Cd3HgZn6S10 (Pm)

This crystal was derived from Hg2Zn3S5 (R3m; itself made from ZnS by substitution) by replacing 75% of the Hg by Cd in an ordered pattern.

Method
The geometry is from PBEsol (VASP, 450 eV cutoff) under symmetry constraints. Single-point runs followed with the hybrid HSE06 (VASP). Values from the machine-learned potential SevenNet-l3i5 follow a separate relaxation.

Computing times, on virtual CPUs of a shared Intel Xeon server
Method | k-points | One run
PBEsol (VASP) | 5×3×1 | 4.9 min on 1 CPU
M06-SX (VASP) | 3×2×1 | 3.1 min on 12 CPUs
HSE06 (VASP) | 3×2×1 | 3.1 min on 12 CPUs
SevenNet-l3i5 | n/a | under 1 s on 1 CPU
One run is the wall time to compute the 20-atom cell from scratch, at fixed geometry with those k-points, plus any analysis of its bands, orbitals and charges, which differs between methods.

Spin-orbit coupling is left out of the properties listed below, though the crystal holds Hg. The formation energy's elemental references include the S8 molecule.

Structure
The crystal is monoclinic (Pm). Its primitive cell in POSCAR format:
Cd3HgZn6S10
1.0
0 -3.9121 0
-6.7621 0 0.0015
2.2577 0 -16.2
S Zn Cd Hg
10 6 3 1
Direct
0 0.3176 0.9492
0.5 0.8173 0.9492
0 0.9201 0.7611
0.5 0.4199 0.7609
0.5 0.0129 0.5425
0 0.5136 0.5427
0 0.7847 0.3547
0.5 0.2853 0.357
0 0.0442 0.1352
0.5 0.547 0.1357
0 0.2685 0.8059
0.5 0.7682 0.8059
0.5 0.9646 0.3997
0 0.4679 0.3999
0 0.999 0.9929
0.5 0.4986 0.9933
0 0.8684 0.6063
0.5 0.3679 0.606
0 0.7331 0.1995
0.5 0.2344 0.2024

Properties
Band gap (eV): PBEsol gives 1.05, HSE06 gives 2.28
Formation energy (eV/atom): PBEsol gives −0.658, SevenNet-l3i5 gives −0.665
Volume per atom (Å³): PBEsol gives 21.43, SevenNet-l3i5 gives 22.60
Harmonic-mean electron mass (m_e): PBEsol gives 0.133

In PBEsol the gap is direct in this ordered cell; the valence edge is mainly S p; the conduction edge is mainly S s and Zn s.